Trigonal Sn2ZrSSe5 from first principles

Sn2ZrSSe5 was modelled from Hf2ZrSSe5 (P3m1; itself made from HfSe2 by substitution) by replacing Hf by Sn.

Structure relaxed by PBE+D3(BJ) in our DFT code. Also run on that structure: the hybrid HSE06@PBE (GPAW).

Computing times, on virtual CPUs of a shared Intel Xeon (Granite Rapids) server
Method | k-points | One run
PBE+D3(BJ) (our DFT code) | 10×10×2 | 1.8 min on 1 CPU
HSE06@PBE (GPAW) | 6×6×1 | not given
One run is the wall time to compute the 9-atom cell from scratch, at fixed geometry with those k-points, plus any analysis of its bands, orbitals and charges, which differs between methods.

The HSE06@PBE k-mesh misses a band edge, which was reached by a step of 0.21 eV along the PBE+D3(BJ) bands. The formation energy's elemental references include the S8 molecule. In PBE+D3(BJ), the valence edge lies off the points of symmetry and was only roughly located, which at times puts the hole mass 10% or more off.

The crystal is trigonal (P3m1). Its primitive cell in POSCAR format:
Sn2ZrSSe5
1.0
-1.8921 3.2772 0
3.7842 0 0
0 0 -18.0128
S Se Zr Sn
1 5 1 2
Direct
0.3333 0.6667 0.081
0.3333 0.6667 0.7575
0.6667 0.3333 0.9164
0.3333 0.6667 0.4203
0.6667 0.3333 0.5786
0.6667 0.3333 0.2415
0 0 0.0057
0 0 0.6682
0 0 0.3308

Zr has 3 S at 2.57 and 3 Se at 2.71 Å; Sn has 6 Se at 2.71 to 2.72 Å.

Property | Method and value
Band gap (eV) | PBE+D3(BJ) gives 0.41, HSE06@PBE gives 1.10
Formation energy (eV/atom) | PBE+D3(BJ) gives −0.744
Volume per atom (Å³) | PBE+D3(BJ) gives 24.82
Harmonic-mean electron mass (m_e) | PBE+D3(BJ) gives 0.443
Harmonic-mean hole mass (m_e) | PBE+D3(BJ) gives 0.53

In PBE+D3(BJ) the gap is indirect; the valence edge is mainly Se p; the conduction edge is mainly Se p, Zr d and Sn s.